Relaxed structures: MgBeCd2Te4

One point defect at a time was put into MgBeCd2Te4: Be vacancy; Cd vacancy (site 2 of 2); Te vacancy (site 1 of 4). The perfect cell has 48 atoms. Its lattice was held, and the atoms relaxed.

MgBeCd2Te4 (Cm), relaxed in r2SCAN:
{"group": "Cm", "cell": {"a": 14.79, "b": 4.43, "c": 7.785, "beta": 99.43}, "sites": [["Be", "2a", 0.2506, 0, 0.7472], ["Cd", "2a", 0.0022, 0.5, 0.5099], ["Cd", "2a", 0.493, 0.5, 0.9872], ["Mg", "2a", 0.2515, 0.5, 0.2501], ["Te", "2a", 0.0611, 0.5, 0.1869], ["Te", "2a", 0.0828, 0, 0.6954], ["Te", "2a", 0.3001, 0.5, 0.9088], ["Te", "2a", 0.3086, 0, 0.4643]]}

A neutral Be vacancy in MgBeCd2Te4 (Cm), 48-atom cell, relaxed in r2SCAN:
47
Lattice="6.0851 6.6456 7.7079 -6.085 6.6454 -7.7079 -8.705 -6.6456 7.6406" pbc="T T T"
Cd -6.713 4.427 -3.94
Te -3.924 4.435 -3.566
Te -3.924 8.856 -3.566
Mg -3.461 2.152 -1.932
Mg -3.353 6.645 -1.931
Te -8.017 4.442 -1.464
Cd -14.724 0 0.003
Cd -7.313 2.212 0.086
Cd -7.317 6.646 0.182
Te -11.978 0 0.646
Te -4.561 2.215 0.712
Te -4.536 6.645 0.669
Be -11.436 2.143 1.867
Be -4.032 4.439 1.925
Be -4.032 8.852 1.925
Be -4.034 0 1.96
Te -1.61 0 2.337
Te -9.007 2.19 2.332
Te -1.61 4.44 2.341
Te -1.611 8.851 2.341
Cd -8.11 4.536 3.627
Cd -8.01 0 3.789
Cd -0.628 2.218 3.767
Cd -0.617 6.645 3.833
Te -5.3 8.832 4.05
Te -5.216 0 4.149
Te -5.299 4.459 4.05
Te 2.119 6.645 4.139
Mg -4.678 -2.288 5.74
Mg -4.677 2.288 5.74
Mg -4.749 6.646 5.736
Mg 2.625 4.493 5.776
Te -9.389 -4.452 6.142
Te -9.388 4.451 6.141
Te -1.932 2.204 6.244
Te -9.313 0 6.265
Te -2.025 6.646 6.255
Cd -8.576 -2.277 7.754
Cd -8.576 2.277 7.754
Cd -1.228 4.435 7.794
Te -5.852 -2.493 8.279
Te -5.852 2.493 8.279
Te 1.524 4.431 8.42
Be -5.351 4.502 9.575
Te -3.158 0 9.888
Te -2.922 4.456 10.039
Cd -2.026 2.11 11.336

A neutral Be vacancy in MgBeCd2Te4 (Cm), 48-atom cell, relaxed in PBEsol (doubtful: it relaxed to a cell whose proportions differ from the given one's by over 8%):
47
Lattice="6.0209 6.5808 7.6623 -6.02 6.58 -7.6623 -8.6059 -6.5811 7.5899" pbc="T T T"
Cd -6.644 4.384 -3.92
Te -3.879 4.385 -3.559
Te -3.879 8.775 -3.559
Mg -3.434 2.11 -1.925
Mg -3.329 6.58 -1.914
Te -7.919 4.402 -1.454
Cd -14.561 -0.001 -0.008
Cd -7.233 2.19 0.085
Cd -7.259 6.58 0.197
Te -11.843 -0.001 0.652
Te -4.505 2.19 0.719
Te -4.496 6.58 0.683
Be -11.312 2.122 1.846
Be -3.995 0 1.939
Be -3.991 4.397 1.903
Be -3.99 8.764 1.903
Te -1.59 0 2.318
Te -8.907 2.167 2.314
Te -1.588 4.4 2.323
Te -1.587 8.76 2.323
Cd -8.031 4.505 3.589
Cd -0.624 2.196 3.743
Cd -7.92 -0.001 3.768
Cd -0.587 6.58 3.799
Te -5.249 4.416 4.005
Te 2.144 6.58 4.03
Te -5.248 8.745 4.005
Te -5.152 0 4.112
Mg -4.645 -2.271 5.72
Mg -4.645 2.271 5.719
Mg 2.587 4.47 5.738
Mg -4.699 6.58 5.703
Te -9.267 -4.403 6.097
Te -9.267 4.401 6.097
Te -9.197 -0.001 6.232
Te -1.899 2.178 6.208
Te -1.973 6.58 6.207
Cd -8.462 -2.258 7.708
Cd -8.461 2.256 7.708
Cd -1.212 4.389 7.748
Te -5.763 -2.42 8.278
Te -5.762 2.419 8.278
Te 1.516 4.39 8.382
Be -5.291 4.457 9.509
Te -3.186 0 9.817
Te -2.886 4.412 9.977
Cd -2.01 2.074 11.251

A neutral Cd vacancy (site 2 of 2) in MgBeCd2Te4 (Cm), 48-atom cell, relaxed in r2SCAN:
47
Lattice="6.0851 6.6456 7.7079 -6.085 6.6454 -7.7079 -8.705 -6.6456 7.6406" pbc="T T T"
Cd -6.788 4.327 -3.989
Te -3.97 4.42 -3.594
Te -3.97 8.871 -3.594
Mg -3.423 2.135 -1.993
Mg -3.41 6.645 -1.95
Te -8.041 4.412 -1.469
Cd -14.683 0 0.008
Cd -7.317 2.078 -0.03
Cd -7.332 6.645 0.089
Cd 0.023 4.47 0.23
Cd 0.023 8.821 0.231
Te -11.923 0 0.624
Te -4.547 2.207 0.674
Te -4.577 6.646 0.672
Be -4.024 0 1.909
Be -11.441 2.224 1.887
Be -4.013 4.443 1.942
Be -4.012 8.847 1.942
Te -1.597 0 2.341
Te -9.001 2.209 2.254
Te -1.637 4.661 2.474
Te -1.637 8.63 2.474
Cd -8.059 0 3.727
Cd -0.703 2.32 3.719
Cd -8.064 4.407 3.762
Te -5.254 0 4.092
Te -5.264 4.443 4.106
Te 1.989 6.645 4.079
Te -5.264 8.848 4.106
Mg 2.662 4.511 5.715
Mg -4.705 -2.22 5.751
Mg -4.705 2.22 5.751
Mg -4.532 6.645 5.756
Te -1.747 6.645 5.878
Te -9.381 -4.388 6.24
Te -9.368 0 6.201
Te -1.957 2.233 6.238
Te -9.38 4.388 6.24
Cd -1.231 4.567 7.678
Te -5.886 -2.215 8.36
Te -5.886 2.215 8.361
Te 1.538 4.438 8.381
Be -5.356 4.422 9.595
Be -5.386 0 9.696
Te -2.938 0 10.045
Te -2.916 4.437 9.962
Cd -1.979 2.239 11.47

A neutral Cd vacancy (site 2 of 2) in MgBeCd2Te4 (Cm), 48-atom cell, relaxed in PBEsol (doubtful: it relaxed to a cell whose proportions differ from the given one's by over 8%):
47
Lattice="6.0209 6.5808 7.6623 -6.02 6.58 -7.6623 -8.6059 -6.5811 7.5899" pbc="T T T"
Cd -6.722 4.273 -3.978
Te -3.929 4.373 -3.59
Te -3.929 8.788 -3.59
Mg -3.406 2.096 -1.987
Mg -3.385 6.58 -1.935
Te -7.931 4.363 -1.459
Cd -14.517 -0.001 0.002
Cd -7.233 2.038 -0.034
Cd -7.262 6.58 0.101
Cd 0.006 4.425 0.248
Cd 0.006 8.735 0.248
Te -11.781 -0.001 0.628
Te -4.488 2.19 0.683
Te -4.526 6.58 0.687
Be -3.979 0 1.884
Be -11.317 2.201 1.863
Be -3.963 4.4 1.921
Be -3.963 8.76 1.921
Te -8.896 2.188 2.23
Te -1.573 0 2.325
Te -1.609 4.665 2.491
Te -1.608 8.496 2.491
Cd -7.971 0 3.701
Cd -0.702 2.307 3.684
Cd -7.973 4.36 3.741
Te -5.19 0 4.044
Te 1.891 6.581 4.015
Te -5.197 4.408 4.065
Te -5.197 8.752 4.065
Mg -4.655 -2.2 5.716
Mg -4.655 2.199 5.716
Mg 2.614 4.485 5.675
Mg -4.438 6.58 5.732
Te -1.651 6.58 5.79
Te -9.271 -4.342 6.202
Te -9.25 -0.001 6.164
Te -1.911 2.216 6.202
Te -9.27 4.341 6.202
Cd -1.212 4.54 7.627
Te -5.822 -2.19 8.321
Te -5.822 2.19 8.321
Te 1.532 4.39 8.346
Be -5.296 4.378 9.525
Be -5.345 0 9.619
Te -2.875 4.392 9.892
Te -2.918 0 9.994
Cd -1.953 2.22 11.403

A neutral Te vacancy (site 1 of 4) in MgBeCd2Te4 (Cm), 48-atom cell, relaxed in r2SCAN (doubtful: the result may have an error that comes from the set-up or the analysis):
47
Lattice="6.085 6.6455 7.7079 -6.085 6.6455 -7.7079 -8.7049 -6.6455 7.6406" pbc="T T T"
Cd -6.033 6.645 -7.626
Cd -6.829 4.368 -3.998
Te -4 4.344 -3.587
Te -4 8.947 -3.587
Mg -3.579 2.032 -1.962
Mg -3.435 6.645 -1.98
Te -8.051 4.431 -1.457
Cd -7.304 2.174 0.054
Cd -0.126 4.419 0.136
Cd -7.289 6.645 0.078
Cd -0.126 8.872 0.136
Te -11.982 0 0.651
Te -4.545 2.232 0.716
Te -4.534 6.645 0.682
Be -4.04 0 1.914
Be -11.452 2.224 1.91
Be -3.926 4.493 1.978
Be -3.926 8.798 1.978
Te -1.629 0 2.342
Te -9.043 2.217 2.277
Te -1.523 4.666 2.528
Te -1.523 8.625 2.528
Cd -8.092 0 3.714
Cd -0.744 2.278 3.71
Cd -8.103 4.395 3.748
Te -5.285 0 4.078
Te -5.288 4.459 4.089
Te -5.288 8.832 4.089
Cd 0.432 6.645 4.34
Mg -4.688 -2.23 5.688
Mg -4.688 2.23 5.688
Mg 2.506 4.614 5.746
Mg -4.645 6.645 5.759
Te -9.512 -4.465 6.172
Te -9.416 0 6.171
Te -9.512 4.465 6.172
Te -1.893 6.645 6.155
Te -1.966 2.215 6.251
Cd -1.219 4.471 7.762
Te -5.968 -2.209 8.27
Te -5.968 2.209 8.27
Te 1.54 4.413 8.423
Be -5.133 0 8.966
Be -5.367 4.422 9.618
Te -2.998 0 10.013
Te -2.958 4.428 9.985
Cd -2.018 2.25 11.456

A neutral Te vacancy (site 1 of 4) in MgBeCd2Te4 (Cm), 48-atom cell, relaxed in PBEsol (doubtful: it relaxed to a cell whose proportions differ from the given one's by over 8%):
47
Lattice="6.0209 6.5808 7.6623 -6.02 6.58 -7.6623 -8.6059 -6.5811 7.5899" pbc="T T T"
Cd -5.966 6.58 -7.588
Cd -6.737 4.332 -3.969
Te -3.943 4.285 -3.572
Te -3.943 8.875 -3.572
Mg -3.591 1.924 -2
Mg -3.405 6.58 -1.966
Te -7.938 4.384 -1.444
Cd -7.202 2.155 0.066
Cd -0.126 4.363 0.134
Cd -7.212 6.58 0.089
Cd -0.126 8.797 0.134
Te -11.847 -0.001 0.661
Te -4.467 2.211 0.717
Te -4.477 6.58 0.696
Be -3.992 0 1.896
Be -11.332 2.208 1.881
Be -3.885 4.447 1.957
Be -3.885 8.714 1.957
Te -1.6 0 2.328
Te -8.938 2.195 2.257
Te -1.489 4.63 2.526
Te -1.488 8.53 2.526
Cd -8.004 -0.001 3.689
Cd -0.717 2.248 3.693
Cd -8.019 4.348 3.735
Te -5.222 0 4.036
Te -5.227 4.414 4.046
Te -5.226 8.746 4.046
Cd 0.345 6.581 4.214
Mg -4.633 -2.206 5.659
Mg -4.633 2.206 5.659
Mg 2.43 4.656 5.662
Mg -4.593 6.58 5.729
Te -9.424 -4.426 6.132
Te -9.293 -0.001 6.139
Te -9.424 4.424 6.132
Te -1.842 6.58 6.122
Te -1.918 2.196 6.219
Cd -1.181 4.425 7.729
Te -5.905 -2.201 8.235
Te -5.905 2.201 8.235
Te 1.554 4.369 8.379
Be -5.095 0 8.942
Be -5.312 4.371 9.543
Te -2.918 4.385 9.919
Te -2.96 0 9.963
Cd -1.999 2.231 11.397
